Orthorhombic HfMgB4 from first principles

HfMgB4 was derived from MgB2 (P6/mmm) by replacing 50% of the Mg by Hf in an ordered pattern.

Method
PBE: plane-wave DFT (Quantum ESPRESSO), gave the structure
PET-MAD-S 1.6: machine-learned potential, relaxed for itself

Computing times, on virtual CPUs of a shared server
Method | k-points | One run
PBE (Quantum ESPRESSO) | 13×13×13 | 1.9 min on 6 CPUs
r2SCAN (VASP) | 13×13×13 | not given
PET-MAD-S 1.6 | n/a | under 1 s on 1 CPU
One run is the wall time to compute the 6-atom cell from scratch, at fixed geometry with those k-points, plus any analysis of its bands, orbitals and charges, which differs between methods.

The plasma energy is the unscreened one, from the bands' slopes on the Fermi surface, which was sampled on a fine grid of its own, and not on the k-mesh. It is not the plasmon's energy, which is shifted by transitions between bands. Among metals that have been measured, Drude fits to optical data mostly come within 10% of such values for simple and noble metals. They are up to about 40% lower for transition metals and their compounds, and lower still for strongly correlated ones. The mean over directions is a root mean square. Spin-orbit coupling can matter with Hf: in tests on metals with 5d elements, it lowered the plasma energy by 5% typically and 17% at most. The product ρλ of resistivity and mean free path follows from the Fermi surface alone, which was sampled on a fine grid of its own, and not on the k-mesh. It assumes one mean free path λ for all electrons, and gives neither ρ nor λ by itself. The smaller it is, the less resistivity a thin film's or wire's surfaces add. As a guide to real films it is rough: among metals that have been measured, fits to resistivity against thickness match it for some, and are larger for most, at times tenfold. The mean over directions is a harmonic one. Spin-orbit coupling can matter with Hf: in tests on W and Pt, it raised ρλ by 10 to 25%.

Structure
The crystal is orthorhombic, Immm (No. 71), with a = 3.119 Å, b = 5.371 Å, c = 7.055 Å. Its sites are B 8l (0, 0.332, 0.253); Hf 2a (0, 0, 0); Mg 2c (0, 0, 1/2).

Properties
Formation energy (eV/atom): PBE gives −0.514, PET-MAD-S 1.6 gives −0.631
Volume per atom (Å³): PBE gives 9.85, PET-MAD-S 1.6 gives 9.74
Drude plasma energy (mean over directions), in eV: PBE gives 4.68
Resistivity times mean free path, ρλ (mean over directions), in 10⁻¹⁶ Ω m²: PBE gives 14.4

It has no band gap in PBE, and the states at the Fermi level are mainly Hf d and B p.

Stability
At 0 K, PET-MAD-S 1.6 finds no imaginary vibration in a supercell of 48 atoms. Its PBE energy of mixing from MgB2 and HfB2 in the P6/mmm structure is +54 meV/atom.